Relaxed structures from a DFT study of Mo on Al's site in AlSb (F-43m)

They can include metastable forms and reference structures, such as a clean host or a free molecule. Learned potentials proposed many of the starting structures, and made any amorphous part.

A periodic cell (Al26MoSb27, charge +3), relaxed in r2SCAN+rVV10:
54
Lattice="9.2372 0 -9.2372 0 9.2372 -9.2372 9.2372 9.2372 0" pbc="T T T"
Sb 10.67 10.706 -17.055
Sb 13.849 13.849 -16.912
Sb 16.924 16.932 -16.92
Sb 13.855 10.854 -13.855
Sb 10.803 13.855 -13.859
Sb 13.856 16.921 -13.854
Sb 10.774 7.714 -13.841
Sb 7.713 10.761 -13.834
Sb 16.918 13.854 -13.843
Al 6.167 6.171 -12.303
Al 9.241 9.231 -12.29
Al 12.293 12.319 -12.285
Sb 10.765 4.656 -10.767
Sb 7.693 7.703 -10.778
Sb 13.843 7.709 -10.78
Sb 4.645 10.761 -10.765
Sb 10.775 10.769 -10.774
Sb 7.709 13.823 -10.768
Sb 13.868 13.85 -10.789
Sb 10.81 16.936 -10.77
Sb 17.008 10.751 -10.693
Mo 9.214 18.372 -9.26
Al 6.124 3.122 -9.166
Al 3.124 6.118 -9.168
Al 9.234 6.193 -9.238
Al 6.182 9.233 -9.229
Al 12.292 9.225 -9.245
Al 9.237 12.282 -9.237
Sb 7.71 4.654 -7.704
Sb 4.637 7.712 -7.694
Sb 10.777 7.698 -7.697
Sb 7.701 10.771 -7.697
Sb 13.827 10.756 -7.713
Sb 10.766 13.819 -7.705
Al 12.309 6.174 -6.168
Al 9.232 9.228 -6.182
Al 6.188 12.32 -6.178
Al 6.118 0.063 -6.119
Al 3.089 3.084 -6.146
Al 9.184 3.131 -6.12
Al 0.059 6.124 -6.119
Al 6.148 6.165 -6.137
Al 3.111 9.227 -6.124
Sb 4.616 4.618 -4.621
Sb 7.7 7.712 -4.629
Sb 10.759 10.758 -4.642
Al 3.117 0.063 -3.118
Al 0.061 3.122 -3.111
Al 6.151 3.1 -3.091
Al 9.187 6.137 -3.104
Al 3.093 6.164 -3.094
Al 6.13 9.228 -3.107
Al 3.116 3.132 -0.063
Al 6.124 6.128 -0.058

A periodic cell (Al26MoSb27, charge +1, atomic moments summing to 1.8 μB), relaxed in r2SCAN+rVV10:
54
Lattice="9.2372 0 -9.2372 0 9.2372 -9.2372 9.2372 9.2372 0" pbc="T T T"
Sb 10.744 10.767 -16.976
Sb 13.839 13.84 -16.925
Sb 16.878 16.895 -16.877
Sb 13.854 10.8 -13.859
Sb 10.788 13.84 -13.873
Sb 13.854 16.91 -13.856
Sb 10.782 7.713 -13.849
Sb 7.705 10.785 -13.839
Sb 16.925 13.843 -13.841
Al 6.175 6.165 -12.299
Al 9.242 9.24 -12.306
Al 15.387 9.242 -12.324
Al 12.311 12.312 -12.311
Sb 10.782 4.643 -10.781
Sb 7.705 7.711 -10.767
Sb 13.851 7.713 -10.78
Sb 4.639 10.784 -10.773
Sb 10.776 10.784 -10.773
Sb 13.87 13.842 -10.786
Sb 7.706 13.856 -10.77
Sb 10.838 16.893 -10.827
Sb 16.958 10.785 -10.747
Al 6.152 3.095 -9.192
Al 3.12 6.132 -9.197
Al 9.238 6.166 -9.237
Al 6.168 9.241 -9.23
Al 12.308 9.239 -9.24
Al 9.236 12.309 -9.236
Mo 9.227 18.364 -9.247
Sb 7.696 4.644 -7.69
Sb 4.63 7.711 -7.688
Sb 10.768 7.71 -7.704
Sb 7.702 10.783 -7.695
Sb 13.835 10.783 -7.698
Sb 10.769 13.852 -7.702
Al 3.079 3.096 -6.154
Al 9.207 3.087 -6.16
Al 12.3 6.163 -6.175
Al 3.085 9.24 -6.155
Al 9.234 9.238 -6.163
Al 6.164 12.313 -6.163
Al 6.125 0.054 -6.122
Al 0.032 6.134 -6.119
Al 6.152 6.165 -6.143
Sb 4.618 4.624 -4.611
Sb 7.694 7.712 -4.62
Sb 10.772 10.784 -4.635
Al 3.113 0.054 -3.111
Al 0.037 3.094 -3.082
Al 6.163 3.094 -3.077
Al 9.213 6.131 -3.117
Al 3.087 6.17 -3.085
Al 3.082 3.089 -0.038
Al 6.12 6.131 -0.031

A periodic cell (Al26MoSb27, charge -1), relaxed in r2SCAN+rVV10:
54
Lattice="9.2372 0 -9.2372 0 9.2372 -9.2372 9.2372 9.2372 0" pbc="T T T"
Mo 9.249 9.239 -18.461
Al 12.322 12.323 -18.455
Al 15.413 15.403 -18.458
Sb 16.974 16.951 -16.951
Sb 10.778 10.775 -16.932
Sb 13.867 13.868 -16.929
Al 6.175 9.227 -15.4
Al 12.327 9.264 -15.385
Al 9.256 12.324 -15.39
Al 15.402 12.327 -15.387
Al 12.325 15.401 -15.388
Sb 10.789 7.71 -13.854
Sb 7.698 10.793 -13.858
Sb 13.861 16.951 -13.851
Sb 13.868 10.795 -13.844
Sb 10.783 13.869 -13.848
Sb 16.944 13.866 -13.848
Al 9.235 3.084 -12.307
Al 6.16 6.164 -12.312
Al 12.322 6.174 -12.306
Al 3.074 9.226 -12.298
Al 9.24 9.248 -12.322
Al 15.408 9.265 -12.302
Al 6.165 12.322 -12.31
Al 12.323 12.327 -12.311
Al 9.255 15.402 -12.301
Sb 10.789 4.629 -10.773
Sb 7.7 7.714 -10.771
Sb 13.871 7.706 -10.771
Sb 4.617 10.793 -10.776
Sb 10.786 10.78 -10.77
Sb 16.962 10.773 -10.751
Sb 7.703 13.861 -10.772
Sb 13.861 13.864 -10.765
Sb 10.758 16.951 -10.737
Al 6.166 3.082 -9.237
Al 3.08 6.161 -9.231
Al 9.24 6.16 -9.233
Al 6.151 9.249 -9.232
Al 12.332 9.241 -9.229
Al 9.244 12.322 -9.23
Sb 7.701 4.629 -7.686
Sb 4.621 7.708 -7.683
Sb 10.781 7.707 -7.692
Sb 7.705 10.78 -7.687
Sb 13.866 10.786 -7.686
Sb 10.789 13.853 -7.684
Al 0.004 6.161 -6.155
Al 6.169 6.173 -6.151
Al 3.089 3.079 -6.146
Al 9.246 9.242 -6.139
Sb 4.626 4.633 -4.61
Sb 7.703 7.706 -4.602
Sb 10.787 10.787 -4.604

A periodic cell (Al26MoSb27, charge -1, atomic moments summing to 1.6 μB), relaxed in r2SCAN+rVV10:
54
Lattice="9.2372 0 -9.2372 0 9.2372 -9.2372 9.2372 9.2372 0" pbc="T T T"
Sb 17.029 16.976 -17.024
Sb 13.865 13.877 -16.933
Sb 10.879 10.785 -16.814
Al 9.255 12.314 -15.366
Al 15.394 12.325 -15.396
Al 12.325 15.399 -15.385
Al 15.433 18.428 -15.43
Sb 7.69 10.768 -13.863
Sb 13.853 10.798 -13.858
Sb 16.935 13.873 -13.864
Sb 13.857 16.957 -13.854
Sb 10.781 7.685 -13.843
Sb 10.78 13.879 -13.841
Al 12.306 6.141 -12.296
Al 9.239 9.238 -12.317
Al 12.317 12.325 -12.315
Al 9.241 15.413 -12.297
Al 15.387 15.397 -12.323
Al 12.277 18.428 -12.281
Sb 16.853 10.745 -10.882
Sb 10.772 4.587 -10.766
Sb 7.702 7.688 -10.777
Sb 13.853 7.685 -10.771
Sb 4.608 10.769 -10.785
Sb 10.776 10.785 -10.772
Sb 7.684 13.853 -10.792
Sb 13.852 13.87 -10.771
Sb 10.676 16.978 -10.691
Al 15.388 12.291 -9.26
Al 12.284 15.41 -9.251
Mo 9.249 0.199 -9.224
Al 9.24 6.141 -9.234
Al 6.153 9.233 -9.242
Al 12.32 9.235 -9.234
Al 3.099 12.303 -9.212
Al 9.235 12.334 -9.238
Al 6.188 15.409 -9.223
Sb 7.704 4.585 -7.706
Sb 4.62 7.683 -7.703
Sb 10.773 7.694 -7.692
Sb 7.693 10.784 -7.705
Sb 13.866 10.768 -7.69
Sb 10.788 13.852 -7.684
Al 6.166 6.137 -6.178
Al 9.231 9.241 -6.155
Al 12.323 12.3 -6.153
Al 9.234 15.412 -6.178
Al 3.129 9.212 -6.109
Sb 4.615 4.623 -4.619
Sb 7.69 7.684 -4.632
Sb 10.784 10.769 -4.612
Al 6.15 3.063 -3.086
Al 6.104 9.213 -3.134
Al 9.225 12.305 -3.096

A periodic cell (Al26MoSb27, charge -3), relaxed in r2SCAN+rVV10:
54
Lattice="9.2372 0 -9.2372 0 9.2372 -9.2372 9.2372 9.2372 0" pbc="T T T"
Al 15.471 15.465 -18.425
Mo 9.456 9.535 -18.266
Sb 17.102 17.085 -17.102
Sb 13.894 13.906 -16.947
Sb 11.027 10.949 -16.672
Al 18.392 15.425 -15.459
Al 15.45 18.402 -15.462
Al 9.233 12.344 -15.354
Al 15.361 12.316 -15.385
Al 12.333 15.383 -15.38
Sb 10.749 7.654 -13.858
Sb 7.682 10.771 -13.87
Sb 16.934 13.846 -13.861
Sb 13.855 16.972 -13.857
Sb 13.864 10.745 -13.842
Sb 10.768 13.902 -13.823
Al 12.296 6.151 -12.298
Al 9.237 9.236 -12.329
Al 15.424 9.28 -12.29
Al 6.152 12.298 -12.318
Al 12.324 12.318 -12.348
Al 18.405 12.257 -12.295
Al 15.371 15.374 -12.339
Al 9.286 15.458 -12.252
Al 12.251 18.404 -12.265
Sb 10.762 4.588 -10.785
Sb 7.688 7.688 -10.786
Sb 13.874 7.691 -10.782
Sb 4.601 10.771 -10.788
Sb 10.777 10.785 -10.78
Sb 13.847 13.849 -10.773
Sb 7.68 13.876 -10.796
Sb 17.015 10.633 -10.703
Sb 10.607 17.079 -10.626
Al 15.418 12.255 -9.311
Al 12.246 15.428 -9.317
Al 9.236 6.14 -9.238
Al 6.144 9.236 -9.236
Al 12.335 9.236 -9.24
Al 3.119 12.343 -9.23
Al 9.23 12.345 -9.242
Sb 7.685 4.589 -7.715
Sb 4.613 7.655 -7.724
Sb 10.779 7.692 -7.693
Sb 7.692 10.784 -7.694
Sb 13.87 10.781 -7.69
Sb 10.782 13.87 -7.69
Al 6.169 6.146 -6.179
Al 12.31 12.309 -6.167
Al 3.107 9.151 -6.126
Al 9.233 9.235 -6.136
Sb 4.609 4.624 -4.621
Sb 7.688 7.686 -4.604
Sb 10.786 10.783 -4.607

A periodic cell (Al26MoSb27, charge -3, atomic moments summing to 1.3 μB), relaxed in r2SCAN+rVV10:
54
Lattice="9.2372 0 -9.2372 0 9.2372 -9.2372 9.2372 9.2372 0" pbc="T T T"
Al 12.306 12.318 -18.429
Sb 17.068 16.969 -17.079
Sb 10.83 10.803 -16.868
Sb 13.86 13.88 -16.936
Al 15.467 18.393 -15.48
Al 9.275 12.324 -15.399
Al 15.368 12.312 -15.386
Al 12.34 15.396 -15.374
Sb 10.754 7.655 -13.897
Sb 13.846 10.747 -13.866
Sb 7.69 10.773 -13.896
Sb 10.782 13.878 -13.853
Sb 16.912 13.872 -13.864
Sb 13.852 17.004 -13.859
Al 9.233 9.223 -12.356
Al 12.292 6.149 -12.315
Al 6.138 12.267 -12.328
Al 12.326 12.311 -12.342
Al 18.409 12.307 -12.322
Al 9.267 15.381 -12.271
Al 15.364 15.399 -12.345
Al 12.224 18.392 -12.25
Sb 10.762 4.596 -10.783
Sb 7.685 7.7 -10.788
Sb 13.871 7.662 -10.779
Sb 4.569 10.767 -10.781
Sb 10.78 10.76 -10.795
Sb 16.889 10.758 -10.835
Sb 7.674 13.822 -10.798
Sb 13.842 13.875 -10.795
Sb 10.617 16.971 -10.657
Al 15.394 12.304 -9.309
Al 12.237 15.381 -9.301
Mo 9.246 0.178 -9.227
Al 9.231 6.148 -9.242
Al 6.117 9.223 -9.24
Al 12.339 9.224 -9.246
Al 9.228 12.3 -9.245
Al 6.212 15.389 -9.203
Sb 7.688 4.596 -7.712
Sb 4.57 7.658 -7.721
Sb 10.78 7.693 -7.694
Sb 7.677 10.759 -7.693
Sb 13.887 10.77 -7.709
Sb 10.782 13.823 -7.693
Al 6.153 6.15 -6.186
Al 3.066 9.227 -6.165
Al 12.316 12.27 -6.165
Al 9.178 15.372 -6.226
Al 9.227 9.223 -6.135
Sb 4.607 4.604 -4.628
Sb 7.692 7.66 -4.606
Sb 10.767 10.774 -4.596
Al 6.148 9.234 -3.092

A periodic cell (Al26MoSb27, charge -2, atomic moments summing to 0.6 μB), relaxed in r2SCAN+rVV10:
54
Lattice="9.2372 0 -9.2372 0 9.2372 -9.2372 9.2372 9.2372 0" pbc="T T T"
Al 12.342 12.326 -18.428
Al 15.444 15.432 -18.438
Sb 17.041 17.016 -17.031
Sb 13.883 13.892 -16.928
Sb 10.879 10.807 -16.824
Al 9.28 12.327 -15.366
Al 15.393 12.329 -15.383
Al 12.337 15.404 -15.376
Al 18.443 15.419 -15.429
Al 15.441 18.434 -15.431
Sb 10.777 7.684 -13.856
Sb 7.697 10.786 -13.865
Sb 16.943 13.872 -13.855
Sb 13.868 10.786 -13.843
Sb 10.788 13.89 -13.83
Sb 13.863 16.975 -13.848
Al 12.307 6.154 -12.296
Al 9.239 9.238 -12.326
Al 15.387 9.245 -12.327
Al 6.161 12.307 -12.31
Al 12.328 12.328 -12.318
Al 18.44 12.294 -12.312
Al 9.275 15.429 -12.273
Al 15.385 15.395 -12.323
Al 12.278 18.434 -12.271
Sb 10.778 4.592 -10.769
Sb 7.701 7.693 -10.771
Sb 13.868 7.692 -10.772
Sb 16.917 10.72 -10.8
Sb 4.606 10.785 -10.773
Sb 10.78 10.783 -10.776
Sb 7.693 13.866 -10.783
Sb 13.855 13.869 -10.764
Sb 10.676 17.014 -10.676
Al 15.404 12.291 -9.272
Al 12.278 15.419 -9.269
Mo 9.292 0.175 -9.184
Al 9.245 6.141 -9.23
Al 6.147 9.238 -9.234
Al 12.332 9.24 -9.234
Al 9.239 12.334 -9.234
Sb 7.706 4.593 -7.696
Sb 4.614 7.685 -7.697
Sb 10.782 7.699 -7.69
Sb 7.697 10.783 -7.692
Sb 13.871 10.78 -7.686
Sb 10.79 13.86 -7.682
Al 3.087 3.073 -6.151
Al 6.176 6.154 -6.17
Al 3.115 9.23 -6.119
Al 9.239 9.24 -6.14
Sb 4.625 4.629 -4.611
Sb 7.701 7.689 -4.607
Sb 10.789 10.782 -4.604

A periodic cell (Al26MoSb27, charge -2, atomic moments summing to 2.3 μB), relaxed in r2SCAN+rVV10:
54
Lattice="9.2372 0 -9.2372 0 9.2372 -9.2372 9.2372 9.2372 0" pbc="T T T"
Al 12.334 12.34 -18.433
Sb 17.076 16.908 -17.045
Sb 13.869 13.89 -16.915
Sb 10.855 10.856 -16.844
Al 15.486 18.394 -15.467
Al 12.324 9.259 -15.383
Al 9.276 12.345 -15.369
Al 15.387 12.325 -15.376
Al 12.343 15.419 -15.369
Sb 10.781 7.688 -13.867
Sb 7.702 10.777 -13.883
Sb 16.924 13.89 -13.855
Sb 13.866 10.768 -13.846
Sb 10.798 13.893 -13.839
Sb 13.862 17.008 -13.849
Al 9.218 3.112 -12.323
Al 6.144 6.184 -12.328
Al 12.322 6.171 -12.298
Al 9.246 9.244 -12.332
Al 15.406 9.258 -12.308
Al 6.149 12.277 -12.322
Al 12.335 12.325 -12.324
Al 9.262 15.387 -12.275
Al 12.239 18.396 -12.231
Sb 10.786 4.623 -10.764
Sb 7.7 7.717 -10.774
Sb 13.888 7.693 -10.761
Sb 4.586 10.776 -10.771
Sb 10.794 10.778 -10.777
Sb 16.877 10.855 -10.848
Sb 7.686 13.829 -10.79
Sb 13.857 13.887 -10.783
Sb 10.658 16.914 -10.641
Al 6.158 3.105 -9.259
Mo 9.245 0.177 -9.225
Al 9.243 6.167 -9.23
Al 6.14 9.244 -9.229
Al 12.347 9.245 -9.228
Al 9.241 12.316 -9.232
Al 6.204 15.386 -9.208
Al 12.288 15.381 -9.245
Sb 7.709 4.621 -7.687
Sb 4.6 7.692 -7.695
Sb 10.787 7.713 -7.687
Sb 7.694 10.778 -7.682
Sb 13.904 10.777 -7.688
Sb 10.803 13.821 -7.672
Al 6.169 6.17 -6.159
Al 9.233 15.378 -6.179
Al 3.105 3.04 -6.135
Al 9.243 9.244 -6.129
Sb 4.627 4.624 -4.609
Sb 7.709 7.691 -4.593
Sb 10.784 10.78 -4.576

A periodic cell (Al26MoSb27, charge -1, atomic moments summing to 1.6 μB), relaxed in r2SCAN+rVV10:
54
Lattice="9.2372 0 -9.2372 0 9.2372 -9.2372 9.2372 9.2372 0" pbc="T T T"
Al 12.214 12.215 -18.402
Al 15.343 15.404 -18.323
Sb 10.557 10.55 -17.165
Sb 17.009 17.023 -17.046
Sb 13.818 13.763 -16.917
Al 12.253 9.374 -15.467
Al 9.312 12.212 -15.511
Al 9.227 6.222 -15.414
Al 12.345 15.378 -15.384
Al 15.42 12.312 -15.342
Sb 10.806 7.751 -13.868
Sb 7.709 10.811 -13.864
Sb 10.817 13.753 -13.92
Sb 13.908 10.722 -13.821
Sb 16.973 13.87 -13.829
Sb 13.865 16.956 -13.849
Al 9.418 15.381 -12.381
Al 6.171 6.168 -12.307
Al 12.339 6.218 -12.296
Al 9.243 9.257 -12.321
Al 12.381 12.305 -12.307
Al 9.231 3.047 -12.242
Al 15.546 9.408 -12.158
Sb 10.82 4.635 -10.76
Sb 7.714 7.715 -10.764
Sb 4.617 10.81 -10.768
Sb 10.789 10.799 -10.765
Sb 7.738 13.966 -10.755
Sb 13.908 7.745 -10.718
Sb 13.883 13.868 -10.748
Sb 10.662 17.017 -10.71
Sb 17.247 10.682 -10.467
Al 6.229 3.043 -9.251
Al 3.061 6.219 -9.253
Al 9.248 6.152 -9.227
Al 6.16 9.256 -9.232
Al 12.338 9.276 -9.189
Al 9.272 12.367 -9.21
Sb 7.712 4.633 -7.66
Sb 4.611 7.747 -7.673
Sb 10.795 7.699 -7.679
Sb 7.72 10.796 -7.689
Sb 13.873 10.83 -7.674
Sb 10.802 13.91 -7.674
Al 15.423 9.237 -6.199
Al 3.101 3.133 -6.135
Al 6.181 6.217 -6.133
Al 9.286 9.27 -6.129
Sb 4.64 4.677 -4.596
Sb 7.77 7.728 -4.552
Sb 10.802 10.83 -4.599
Al 6.178 3.13 -3.062
Al 12.278 9.236 -3.05
Mo 7.822 7.806 -1.415

A periodic cell (Al26MoSb27, charge -1), relaxed in r2SCAN+rVV10:
54
Lattice="9.2372 0 -9.2372 0 9.2372 -9.2372 9.2372 9.2372 0" pbc="T T T"
Al 12.258 12.272 -18.415
Al 15.425 15.416 -18.404
Sb 10.584 10.641 -17.14
Sb 17.081 17.09 -17.067
Sb 13.86 13.836 -16.922
Al 12.251 9.348 -15.469
Al 9.307 12.27 -15.465
Al 15.409 12.318 -15.356
Al 12.341 15.394 -15.374
Al 18.444 15.432 -15.436
Sb 10.787 7.731 -13.885
Sb 7.713 10.81 -13.865
Sb 10.789 13.835 -13.862
Sb 13.894 10.737 -13.825
Sb 16.971 13.849 -13.825
Sb 13.875 16.956 -13.842
Al 6.175 6.157 -12.306
Al 12.333 6.204 -12.314
Al 9.244 9.251 -12.325
Al 12.361 12.32 -12.316
Al 9.33 15.424 -12.287
Al 12.279 18.468 -12.276
Al 9.229 3.02 -12.233
Al 15.537 9.36 -12.177
Sb 10.808 4.637 -10.77
Sb 7.713 7.712 -10.766
Sb 4.617 10.807 -10.767
Sb 10.797 10.786 -10.772
Sb 13.895 7.735 -10.739
Sb 7.739 13.881 -10.748
Sb 13.889 13.851 -10.75
Sb 10.652 17.084 -10.636
Sb 17.275 10.64 -10.432
Al 12.282 15.432 -9.272
Al 6.239 3.026 -9.25
Al 9.25 6.157 -9.226
Al 6.157 9.25 -9.232
Al 12.345 9.266 -9.204
Al 9.278 12.328 -9.205
Sb 7.707 4.636 -7.669
Sb 4.597 7.729 -7.692
Sb 10.797 7.704 -7.681
Sb 7.713 10.785 -7.684
Sb 13.875 10.815 -7.679
Sb 10.798 13.886 -7.681
Al 15.437 9.236 -6.2
Al 3.097 3.112 -6.142
Al 6.167 6.205 -6.142
Al 9.278 9.265 -6.13
Sb 4.636 4.658 -4.606
Sb 7.743 7.734 -4.579
Sb 10.802 10.814 -4.598
Al 6.171 3.111 -3.072
Mo 7.825 7.824 -1.399

A periodic cell (Al26MoSb27, charge -1, atomic moments summing to 3.1 μB), relaxed in r2SCAN+rVV10:
54
Lattice="9.2372 0 -9.2372 0 9.2372 -9.2372 9.2372 9.2372 0" pbc="T T T"
Al 12.204 12.217 -18.398
Sb 10.532 10.557 -17.187
Sb 17.003 16.971 -16.999
Sb 13.795 13.796 -16.937
Al 12.214 9.358 -15.503
Al 9.318 12.216 -15.516
Al 9.246 6.188 -15.409
Al 15.402 12.344 -15.373
Al 12.332 15.391 -15.381
Al 15.434 18.47 -15.432
Sb 10.829 7.723 -13.87
Sb 7.738 10.779 -13.881
Sb 13.826 10.786 -13.891
Sb 10.775 13.793 -13.922
Sb 13.855 16.97 -13.852
Sb 16.948 13.895 -13.845
Al 9.235 3.139 -12.26
Al 6.165 6.191 -12.306
Al 12.395 6.218 -12.296
Al 9.267 9.236 -12.326
Al 6.18 12.269 -12.302
Al 12.344 12.343 -12.316
Al 9.35 15.306 -12.295
Al 15.483 9.532 -12.247
Sb 10.848 4.672 -10.755
Sb 7.719 7.721 -10.76
Sb 10.831 10.761 -10.773
Sb 13.861 13.896 -10.762
Sb 14.001 7.745 -10.738
Sb 4.596 10.782 -10.748
Sb 7.73 13.804 -10.749
Sb 10.701 16.973 -10.72
Sb 17.17 10.814 -10.549
Al 6.218 3.135 -9.246
Al 3.055 6.193 -9.23
Al 9.265 6.176 -9.22
Al 6.151 9.24 -9.219
Al 12.395 9.262 -9.199
Al 9.28 12.269 -9.204
Al 6.194 15.304 -9.12
Sb 4.606 7.726 -7.659
Sb 10.808 7.728 -7.676
Sb 7.704 10.765 -7.655
Sb 13.908 10.839 -7.682
Sb 10.792 13.86 -7.682
Sb 7.728 4.67 -7.642
Al 3.11 3.111 -6.133
Al 6.184 6.217 -6.101
Al 9.278 9.261 -6.095
Sb 4.667 4.633 -4.582
Sb 10.79 10.842 -4.578
Sb 7.738 7.742 -4.493
Al 12.271 9.24 -3.044
Mo 7.881 7.933 -1.348

A periodic cell (Al26MoSb27, charge -3), relaxed in r2SCAN+rVV10:
54
Lattice="9.2372 0 -9.2372 0 9.2372 -9.2372 9.2372 9.2372 0" pbc="T T T"
Al 12.247 12.241 -18.393
Al 15.474 15.472 -18.341
Sb 10.577 10.586 -17.146
Sb 17.097 17.129 -17.062
Sb 13.865 13.836 -16.958
Al 12.261 9.368 -15.459
Al 9.328 12.24 -15.474
Al 18.419 15.47 -15.45
Al 15.44 18.433 -15.462
Al 15.398 12.32 -15.365
Al 12.337 15.366 -15.381
Sb 10.802 7.72 -13.876
Sb 7.696 10.798 -13.876
Sb 10.761 13.834 -13.853
Sb 13.86 16.958 -13.855
Sb 13.913 10.729 -13.806
Sb 16.976 13.856 -13.837
Al 12.353 6.218 -12.278
Al 9.25 9.255 -12.332
Al 12.353 12.318 -12.321
Al 6.189 12.351 -12.293
Al 15.399 15.39 -12.317
Al 12.253 18.431 -12.271
Al 15.565 9.397 -12.157
Al 18.427 12.243 -12.225
Al 9.38 15.472 -12.242
Sb 10.809 4.618 -10.777
Sb 7.713 7.706 -10.767
Sb 4.608 10.797 -10.784
Sb 10.795 10.785 -10.754
Sb 7.721 13.917 -10.761
Sb 13.937 7.737 -10.744
Sb 13.877 13.855 -10.742
Sb 10.65 17.133 -10.611
Sb 17.261 10.625 -10.45
Al 15.487 12.243 -9.286
Al 12.266 15.469 -9.297
Al 9.256 6.141 -9.222
Al 12.376 9.243 -9.213
Al 6.151 9.255 -9.228
Al 9.254 12.367 -9.227
Sb 7.702 4.617 -7.669
Sb 4.606 7.718 -7.678
Sb 10.799 7.709 -7.681
Sb 7.728 10.786 -7.683
Sb 13.878 10.823 -7.676
Sb 10.794 13.909 -7.685
Al 3.097 3.128 -6.141
Al 6.201 6.217 -6.126
Al 9.269 9.245 -6.103
Sb 4.646 4.667 -4.595
Sb 10.802 10.823 -4.594
Sb 7.74 7.734 -4.545
Mo 7.728 7.732 -1.513

A periodic cell (Al26MoSb27, charge -3, atomic moments summing to 1.4 μB), relaxed in r2SCAN+rVV10:
54
Lattice="9.2372 0 -9.2372 0 9.2372 -9.2372 9.2372 9.2372 0" pbc="T T T"
Al 12.236 12.247 -18.378
Sb 10.57 10.586 -17.15
Sb 17.055 17.066 -17.068
Sb 13.852 13.842 -16.95
Al 12.251 9.358 -15.467
Al 9.338 12.248 -15.484
Al 18.428 15.438 -15.467
Al 15.448 18.451 -15.463
Al 15.389 12.328 -15.362
Al 12.336 15.377 -15.374
Sb 10.805 7.7 -13.889
Sb 7.721 10.797 -13.89
Sb 10.756 13.846 -13.86
Sb 13.86 16.977 -13.854
Sb 13.893 10.739 -13.823
Sb 16.964 13.873 -13.842
Al 6.161 6.169 -12.317
Al 12.378 6.216 -12.287
Al 9.261 9.244 -12.342
Al 6.21 12.299 -12.271
Al 12.353 12.33 -12.332
Al 12.253 18.455 -12.268
Al 9.194 3.07 -12.219
Al 15.552 9.426 -12.166
Al 9.318 15.402 -12.235
Sb 10.828 4.646 -10.765
Sb 7.713 7.718 -10.768
Sb 4.592 10.797 -10.759
Sb 10.822 10.772 -10.779
Sb 13.87 13.874 -10.753
Sb 13.934 7.753 -10.729
Sb 7.744 13.845 -10.734
Sb 10.649 17.079 -10.653
Sb 17.246 10.692 -10.469
Al 6.254 3.067 -9.288
Al 12.25 15.444 -9.29
Al 9.261 6.162 -9.221
Al 6.141 9.244 -9.219
Al 12.378 9.261 -9.208
Al 9.255 12.281 -9.229
Al 6.236 15.391 -9.163
Sb 7.714 4.643 -7.66
Sb 4.593 7.702 -7.675
Sb 10.804 7.725 -7.673
Sb 7.704 10.774 -7.66
Sb 13.897 10.84 -7.687
Sb 10.785 13.865 -7.7
Al 3.106 3.123 -6.138
Al 6.196 6.213 -6.107
Al 9.272 9.264 -6.1
Sb 4.67 4.638 -4.575
Sb 10.792 10.845 -4.581
Sb 7.747 7.754 -4.549
Mo 7.786 7.824 -1.455

A periodic cell (Al26MoSb27, charge -2, atomic moments summing to 2.3 μB), relaxed in r2SCAN+rVV10:
54
Lattice="9.2372 0 -9.2372 0 9.2372 -9.2372 9.2372 9.2372 0" pbc="T T T"
Al 12.209 12.221 -18.395
Al 15.386 15.356 -18.347
Sb 10.557 10.549 -17.165
Sb 17.015 17.008 -17.054
Sb 13.818 13.774 -16.922
Al 12.255 9.378 -15.465
Al 9.317 12.215 -15.516
Al 9.22 6.218 -15.435
Al 12.339 15.37 -15.381
Al 15.411 12.316 -15.342
Sb 10.818 7.728 -13.876
Sb 7.715 10.788 -13.89
Sb 10.798 13.765 -13.911
Sb 13.849 16.972 -13.857
Sb 13.911 10.725 -13.812
Sb 16.962 13.896 -13.843
Al 6.16 6.185 -12.314
Al 12.375 6.224 -12.29
Al 9.257 9.25 -12.335
Al 6.196 12.307 -12.285
Al 12.377 12.312 -12.312
Al 9.377 15.344 -12.342
Al 9.208 3.105 -12.236
Al 15.57 9.441 -12.145
Sb 10.835 4.658 -10.763
Sb 7.715 7.722 -10.765
Sb 4.591 10.791 -10.763
Sb 10.811 10.779 -10.77
Sb 7.727 13.906 -10.757
Sb 13.865 13.894 -10.753
Sb 13.936 7.741 -10.709
Sb 10.65 17.002 -10.707
Sb 17.25 10.764 -10.467
Al 6.238 3.099 -9.273
Al 12.273 15.454 -9.256
Al 9.259 6.166 -9.222
Al 6.146 9.25 -9.224
Al 12.37 9.269 -9.192
Al 9.252 12.318 -9.23
Sb 7.715 4.656 -7.652
Sb 4.603 7.728 -7.666
Sb 10.807 7.716 -7.673
Sb 7.711 10.78 -7.671
Sb 13.895 10.85 -7.686
Sb 10.784 13.881 -7.689
Al 15.429 9.217 -6.222
Al 3.103 3.129 -6.136
Al 6.189 6.222 -6.109
Al 9.285 9.265 -6.111
Sb 4.662 4.651 -4.581
Sb 10.786 10.852 -4.584
Sb 7.771 7.733 -4.541
Al 12.25 9.224 -3.044
Mo 7.816 7.843 -1.421
